Magnetic moments of Li3Gd2Os (P63/mmc)

The starting structure is that of HoOs2 (P63/mmc), with Ho replaced by Gd, and the Os on one of its sites replaced by Li.

Method
VASP relaxed the atoms and the lattice in PBE+U, with PBE PAW potentials (Li_sv, Gd, Os), a 520 eV cutoff, Gaussian smearing of 0.1 eV, U = 6 eV on Gd f and 6×6×3 k-points along the computed cell's own vectors. The spins are collinear and spin–orbit coupling is left out, so no moment has an orbital part. An atom's moment is the part within a sphere round it, so the atoms' moments needn't add up to the cell's. In a test, a search of spin orders like the one below ended with antiparallel spins for three in four known antiferromagnets, and with parallel ones for seven in eight ferromagnets.

Computing times, on virtual CPUs of a shared Intel Xeon server
Method | k-points | Work | Runs | Total CPU time
PBE+U (VASP) | 6×6×3 | 1 cell of 12 atoms, relaxed | 6 | 9.3 h
A total includes any relaxation, mostly from another method's geometry, and further runs for band edges, spin states, other properties or references, whose cells and meshes can differ.

The PBE+U formation energy is against the pure elements, each relaxed by the same method, and has no fitted corrections. In a test on known compounds, such values lay typically 0.05 eV per atom from measured enthalpies, and over 0.18 in one case of ten.

Structure
The crystal is hexagonal (P63/mmc). Its 12-atom cell in extended XYZ format, in Å:
12
Lattice="5.1947 0 0 -2.5974 4.4987 0 0 0 10.2205" pbc="T T T"
Li 3.963 0.711 2.555
Li 2.597 3.077 2.555
Li 1.232 0.711 2.555
Li -1.366 3.788 7.665
Li 0 1.422 7.665
Li 1.366 3.788 7.665
Gd 0 2.999 4.546
Gd 2.597 1.5 5.675
Gd 2.597 1.5 9.656
Gd 0 2.999 0.565
Os 0 0 5.11
Os 0 0 0

Spin moments in μB, in the same order of atoms:
PBE+U: 0.00 0.00 0.00 0.00 0.00 0.00 7.00 7.00 7.00 7.00 −0.30 −0.30

Results
Net spin moment of the 12-atom cell: PBE+U gives 29.35 μB
Formation energy: PBE+U gives 0.042 eV/atom
Volume: PBE+U gives 19.90 Å³ per atom

In PBE+U the state given has parallel spins, and no gap or one of under 0.1 eV. Its spins started with sizes of 7 μB on Gd. The crystal was first relaxed from a start with parallel spins, and two other patterns of signs were then tried at that geometry. The first state is the one given. The nearest other had antiparallel spins that cancel, and lay 16 meV per atom of Gd above it. An order that wasn't tried may lie lower. The relaxation kept the symmetry of the atoms and their starting spins. Any distortions of under 0.02 Å were then averaged out.

As the formation energy is positive, the crystal is unstable against its elements in this method.